Relaxed structures: Sr2TiSnO6

Hydrostatic pressure was applied to Sr2TiSnO6. The atoms and the lattice relaxed at each pressure.

Sr2TiSnO6 (I4/m), relaxed in PBE (VASP):
{"group": "I4/m", "cell": {"a": 5.655, "c": 8.117}, "sites": [["O", "4e", 0, 0, 0.2562], ["O", "8h", 0.2021, 0.7148, 0.5], ["Sn", "2a", 0, 0, 0], ["Sr", "4d", 0, 0.5, 0.25], ["Ti", "2b", 0, 0, 0.5]]}

Sr2TiSnO6 (I4/m), relaxed in LDA (SIESTA):
{"group": "I4/m", "cell": {"a": 5.539, "c": 7.993}, "sites": [["O", "4e", 0, 0, 0.257], ["O", "8h", 0.1972, 0.7119, 0.5], ["Sn", "2a", 0, 0, 0], ["Sr", "4d", 0, 0.5, 0.25], ["Ti", "2b", 0, 0, 0.5]]}

Sr2TiSnO6 (I4/m), at 2 GPa, relaxed in PBE (VASP):
{"group": "I4/m", "cell": {"a": 5.629, "c": 8.089}, "sites": [["O", "4e", 0, 0, 0.2562], ["O", "8h", 0.2012, 0.7139, 0.5], ["Sn", "2a", 0, 0, 0], ["Sr", "4d", 0, 0.5, 0.25], ["Ti", "2b", 0, 0, 0.5]]}

Sr2TiSnO6 (I4/m), at 2 GPa, relaxed in LDA (SIESTA):
{"group": "I4/m", "cell": {"a": 5.517, "c": 7.971}, "sites": [["O", "4e", 0, 0, 0.257], ["O", "8h", 0.1964, 0.7111, 0.5], ["Sn", "2a", 0, 0, 0], ["Sr", "4d", 0, 0.5, 0.25], ["Ti", "2b", 0, 0, 0.5]]}

Sr2TiSnO6 (I4/m), at 4 GPa, relaxed in PBE (VASP):
{"group": "I4/m", "cell": {"a": 5.604, "c": 8.063}, "sites": [["O", "4e", 0, 0, 0.2561], ["O", "8h", 0.2004, 0.713, 0.5], ["Sn", "2a", 0, 0, 0], ["Sr", "4d", 0, 0.5, 0.25], ["Ti", "2b", 0, 0, 0.5]]}

Sr2TiSnO6 (I4/m), at 4 GPa, relaxed in LDA (SIESTA):
{"group": "I4/m", "cell": {"a": 5.496, "c": 7.95}, "sites": [["O", "4e", 0, 0, 0.257], ["O", "8h", 0.1956, 0.7103, 0.5], ["Sn", "2a", 0, 0, 0], ["Sr", "4d", 0, 0.5, 0.25], ["Ti", "2b", 0, 0, 0.5]]}

Sr2TiSnO6 (I4/m), at 6 GPa, relaxed in PBE (VASP):
{"group": "I4/m", "cell": {"a": 5.58, "c": 8.039}, "sites": [["O", "4e", 0, 0, 0.2561], ["O", "8h", 0.1995, 0.7122, 0.5], ["Sn", "2a", 0, 0, 0], ["Sr", "4d", 0, 0.5, 0.25], ["Ti", "2b", 0, 0, 0.5]]}

Sr2TiSnO6 (I4/m), at 6 GPa, relaxed in LDA (SIESTA):
{"group": "I4/m", "cell": {"a": 5.476, "c": 7.929}, "sites": [["O", "4e", 0, 0, 0.2569], ["O", "8h", 0.1948, 0.7095, 0.5], ["Sn", "2a", 0, 0, 0], ["Sr", "4d", 0, 0.5, 0.25], ["Ti", "2b", 0, 0, 0.5]]}

Sr2TiSnO6 (I4/m), at 8 GPa, relaxed in PBE (VASP):
{"group": "I4/m", "cell": {"a": 5.557, "c": 8.016}, "sites": [["O", "4e", 0, 0, 0.2561], ["O", "8h", 0.1987, 0.7114, 0.5], ["Sn", "2a", 0, 0, 0], ["Sr", "4d", 0, 0.5, 0.25], ["Ti", "2b", 0, 0, 0.5]]}

Sr2TiSnO6 (I4/m), at 8 GPa, relaxed in LDA (SIESTA):
{"group": "I4/m", "cell": {"a": 5.456, "c": 7.91}, "sites": [["O", "4e", 0, 0, 0.2569], ["O", "8h", 0.194, 0.7087, 0.5], ["Sn", "2a", 0, 0, 0], ["Sr", "4d", 0, 0.5, 0.25], ["Ti", "2b", 0, 0, 0.5]]}
